Relaxed structures: Pb2SeTe

In Pb2SeTe, a fraction x of the Se atoms was replaced by S. Every composition used one cell of 12 atoms with 3 of these sites, and the atoms and the lattice relaxed.

Pb2SeTe (Cm), relaxed in r2SCAN (VASP):
{"group": "Cm", "cell": {"a": 23.345, "b": 4.496, "c": 7.784, "beta": 109.45}, "sites": [["Pb", "2a", 0.0744, 0, 0.4127], ["Pb", "2a", 0.0778, 0.5, 0.9049], ["Pb", "2a", 0.2513, 0, 0.2605], ["Pb", "2a", 0.2556, 0.5, 0.745], ["Pb", "2a", 0.4187, 0.5, 0.5948], ["Pb", "2a", 0.4214, 0, 0.0769], ["Se", "2a", 0.0007, 0, 0.9997], ["Se", "2a", 0.3373, 0, 0.672], ["Se", "2a", 0.4963, 0, 0.4991], ["Te", "2a", 0.1621, 0.5, 0.3308], ["Te", "2a", 0.1679, 0, 0.8335], ["Te", "2a", 0.3364, 0.5, 0.1701]]}

Pb6Se2STe3 (Cm), relaxed in PBEsol (VASP):
{"group": "Cm", "cell": {"a": 22.905, "b": 4.412, "c": 7.641, "beta": 109.48}, "sites": [["Pb", "2a", 0.0752, 0.5, 0.925], ["Pb", "2a", 0.08, 0, 0.3968], ["Pb", "2a", 0.2452, 0, 0.2522], ["Pb", "2a", 0.2475, 0.5, 0.7407], ["Pb", "2a", 0.4254, 0, 0.092], ["Pb", "2a", 0.427, 0.5, 0.5949], ["S", "2a", 0.4994, 0.5, 0.0011], ["Se", "2a", 0.0041, 0.5, 0.502], ["Se", "2a", 0.1631, 0.5, 0.3282], ["Te", "2a", 0.161, 0, 0.8284], ["Te", "2a", 0.3346, 0.5, 0.1686], ["Te", "2a", 0.3377, 0, 0.67]]}

Pb6SeS2Te3 (Cm), relaxed in PBEsol (VASP):
{"group": "Cm", "cell": {"a": 22.781, "b": 4.388, "c": 7.599, "beta": 109.41}, "sites": [["Pb", "2a", 0.0795, 0.5, 0.9279], ["Pb", "2a", 0.081, 0, 0.4058], ["Pb", "2a", 0.2399, 0, 0.2625], ["Pb", "2a", 0.2494, 0.5, 0.731], ["Pb", "2a", 0.4227, 0, 0.1066], ["Pb", "2a", 0.4304, 0.5, 0.5811], ["S", "2a", 0.0056, 0.5, 0.4991], ["S", "2a", 0.1592, 0.5, 0.323], ["Se", "2a", 0.498, 0.5, 0.9992], ["Te", "2a", 0.1645, 0, 0.8298], ["Te", "2a", 0.3281, 0.5, 0.1639], ["Te", "2a", 0.3417, 0, 0.67]]}

Pb2STe (Cm), relaxed in r2SCAN (VASP):
{"group": "Cm", "cell": {"a": 22.94, "b": 4.423, "c": 7.725, "beta": 109.37}, "sites": [["Pb", "2a", 0.0676, 0, 0.3983], ["Pb", "2a", 0.0749, 0.5, 0.8955], ["Pb", "2a", 0.2487, 0, 0.2497], ["Pb", "2a", 0.2603, 0.5, 0.7407], ["Pb", "2a", 0.421, 0, 0.0555], ["Pb", "2a", 0.4219, 0.5, 0.5962], ["S", "2a", 0.0005, 0, 0.0032], ["S", "2a", 0.3415, 0, 0.6886], ["S", "2a", 0.4967, 0, 0.5187], ["Te", "2a", 0.1598, 0.5, 0.3396], ["Te", "2a", 0.1688, 0, 0.8359], ["Te", "2a", 0.3383, 0.5, 0.1781]]}

Pb2STe (Cm), relaxed in PBEsol (VASP):
{"group": "Cm", "cell": {"a": 22.647, "b": 4.364, "c": 7.561, "beta": 109.45}, "sites": [["Pb", "2a", 0.0683, 0, 0.4098], ["Pb", "2a", 0.0745, 0.5, 0.8974], ["Pb", "2a", 0.2516, 0, 0.2664], ["Pb", "2a", 0.2595, 0.5, 0.7409], ["Pb", "2a", 0.4203, 0.5, 0.6013], ["Pb", "2a", 0.4239, 0, 0.0707], ["S", "2a", 0.0011, 0, 0.999], ["S", "2a", 0.3407, 0, 0.6779], ["S", "2a", 0.4945, 0, 0.5011], ["Te", "2a", 0.1588, 0.5, 0.3299], ["Te", "2a", 0.1691, 0, 0.8336], ["Te", "2a", 0.338, 0.5, 0.1719]]}
